Monoclinic Ba3CuIn from first principles

The starting structure is a calculated one from the Alexandria database (agm003714357).

The geometry is from r2SCAN (our DFT code, 500 eV cutoff) under symmetry constraints. Single-point runs followed with the hybrid HSE06 (our DFT code). Values from PBEsol (our DFT code) and the machine-learned potential PET-OMAD-S follow a separate relaxation.

Computing times, on virtual CPUs of a shared AMD EPYC server
Method | k-points | One run
r2SCAN (our DFT code) | 7×3×7 | 82 s on 2 CPUs
r2SCAN (VASP) | 7×3×7 | not given
PBEsol (our DFT code) | 7×3×7 | 90 s on 1 CPU
r2SCAN+SOC (our DFT code) | 7×3×7 | 97 s on 4 CPUs
HSE06 (our DFT code) | 7×3×7 | 56 s on 12 CPUs
HSEsol (our DFT code) | 7×3×7 | 53 s on 12 CPUs
PET-OMAD-S | n/a | under 1 s on 1 CPU
One run is the wall time to compute the 10-atom cell from scratch, at fixed geometry with those k-points, plus any analysis of its bands, orbitals and charges, which differs between methods.

HSE06 tends to make a metal's bands too wide and its moments too large, so a GGA is often nearer to measurement. The density of states is a broadened average over interpolated bands, and can be 20% or more from the value at the Fermi level itself. The k-mesh alone can make changes of about 3% in the density of states, so its trend here is hardly resolved.

The crystal is monoclinic, C2/m (No. 12), with a = 19.747 Å, b = 4.377 Å, c = 9.958 Å, β = 92.3°. Its sites are Cu 4i (0.2297, 0, 0.034); In 4i (0.3874, 0, 0.417); Ba 4i (0.0373, 0, 0.329), 4i (0.2516, 0, 0.697), 4i (0.3893, 0, 0.056).

At 0 K, PBEsol finds no imaginary vibration at the zone centre.

Formation energy (eV/atom): r2SCAN gives −0.196, PBEsol gives −0.143, PET-OMAD-S gives −0.131
Volume per atom (Å³): r2SCAN gives 43.00, PBEsol gives 39.57, PET-OMAD-S gives 39.36
Bulk modulus (GPa): PBEsol gives 15, PET-OMAD-S gives 13
Density of states at E_F (states/eV per atom): r2SCAN gives 1.00, HSE06 gives 0.82, PBEsol gives 1.09
Shear modulus (GPa): PBEsol gives 7, PET-OMAD-S gives 7
Debye temperature from elasticity (K): PBEsol gives 112, PET-OMAD-S gives 118

It has no band gap in r2SCAN, and the states at the Fermi level are mainly In p and Ba d. It has none in HSE06 or HSEsol either.